Relaxed structures: GeH

Sheets with different numbers of (0001) layers were taken from layered GeH, stacked as in the bulk. Each sheet stands free in vacuum, and its atoms and in-plane lattice relaxed.

A sheet of GeH (P-3m1), 1 layer, relaxed in r2SCAN+rVV10 (VASP):
4
Lattice="3.9968 0 0 -1.9984 3.4614 0 0 0 16.8294" pbc="T T F"
H 0 2.308 6.507
Ge 0 2.308 8.044
Ge 1.998 1.154 8.785
H 1.998 1.154 10.322

A sheet of GeH (P-3m1), 1 layer, relaxed in rev-vdW-DF2 (VASP):
4
Lattice="4.0389 0 0 -2.0195 3.4978 0 0 0 16.8294" pbc="T T F"
H 0 2.332 6.493
Ge 0 2.332 8.045
Ge 2.019 1.166 8.784
H 2.019 1.166 10.336

A sheet of GeH (P-3m1), 1 layer, relaxed in LDA (GPAW):
4
Lattice="3.9732 0 0 -1.9866 3.4409 0 0 0 16.8294" pbc="T T F"
H 0 2.294 6.495
Ge 0 2.294 8.049
Ge 1.987 1.147 8.78
H 1.987 1.147 10.335

A sheet of GeH (P-3m1), 2 layers, relaxed in r2SCAN+rVV10 (VASP):
8
Lattice="4.0017 0 0 -2.0008 3.4656 0 0 0 21.8127" pbc="T T F"
H 0 2.31 6.493
Ge 0 2.31 8.031
Ge 2.001 1.155 8.766
H 2.001 1.155 10.302
H 0 2.31 11.511
Ge 0 2.31 13.046
Ge 2.001 1.155 13.782
H 2.001 1.155 15.319

A sheet of GeH (P-3m1), 2 layers, relaxed in rev-vdW-DF2 (VASP):
8
Lattice="4.045 0 0 -2.0225 3.503 0 0 0 21.8127" pbc="T T F"
H 0 2.335 6.471
Ge 0 2.335 8.023
Ge 2.022 1.168 8.758
H 2.022 1.168 10.308
H 0 2.335 11.504
Ge 0 2.335 13.055
Ge 2.022 1.168 13.79
H 2.022 1.168 15.342

A sheet of GeH (P-3m1), 2 layers, relaxed in LDA (GPAW):
8
Lattice="3.9831 0 0 -1.9915 3.4495 0 0 0 21.8127" pbc="T T F"
H 0 2.3 6.663
Ge 0 2.3 8.218
Ge 1.992 1.15 8.943
H 1.992 1.15 10.499
H 0 2.3 11.314
Ge 0 2.3 12.87
Ge 1.992 1.15 13.595
H 1.992 1.15 15.15

A sheet of GeH (P-3m1), 3 layers, relaxed in r2SCAN+rVV10 (VASP):
12
Lattice="4.0036 0 0 -2.0018 3.4673 0 0 0 26.796" pbc="T T F"
H 0 2.312 6.524
Ge 0 2.312 8.061
Ge 2.002 1.156 8.796
H 2.002 1.156 10.332
H 0 2.312 11.496
Ge 0 2.312 13.032
Ge 2.002 1.156 13.764
H 2.002 1.156 15.3
H 0 2.312 16.464
Ge 0 2.312 18
Ge 2.002 1.156 18.735
H 2.002 1.156 20.272

A sheet of GeH (P-3m1), 3 layers, relaxed in rev-vdW-DF2 (VASP):
12
Lattice="4.0475 0 0 -2.0238 3.5052 0 0 0 26.796" pbc="T T F"
H 0 2.337 6.472
Ge 0 2.337 8.024
Ge 2.024 1.168 8.757
H 2.024 1.168 10.308
H 0 2.337 11.482
Ge 0 2.337 13.033
Ge 2.024 1.168 13.763
H 2.024 1.168 15.314
H 0 2.337 16.488
Ge 0 2.337 18.039
Ge 2.024 1.168 18.772
H 2.024 1.168 20.324

A sheet of GeH (P-3m1), 3 layers, relaxed in LDA (GPAW):
12
Lattice="3.9865 0 0 -1.9932 3.4524 0 0 0 26.796" pbc="T T F"
H 0 2.302 6.833
Ge 0 2.302 8.389
Ge 1.993 1.151 9.112
H 1.993 1.151 10.668
H 0 2.302 11.48
Ge 0 2.302 13.037
Ge 1.993 1.151 13.759
H 1.993 1.151 15.316
H 0 2.302 16.128
Ge 0 2.302 17.684
Ge 1.993 1.151 18.407
H 1.993 1.151 19.963
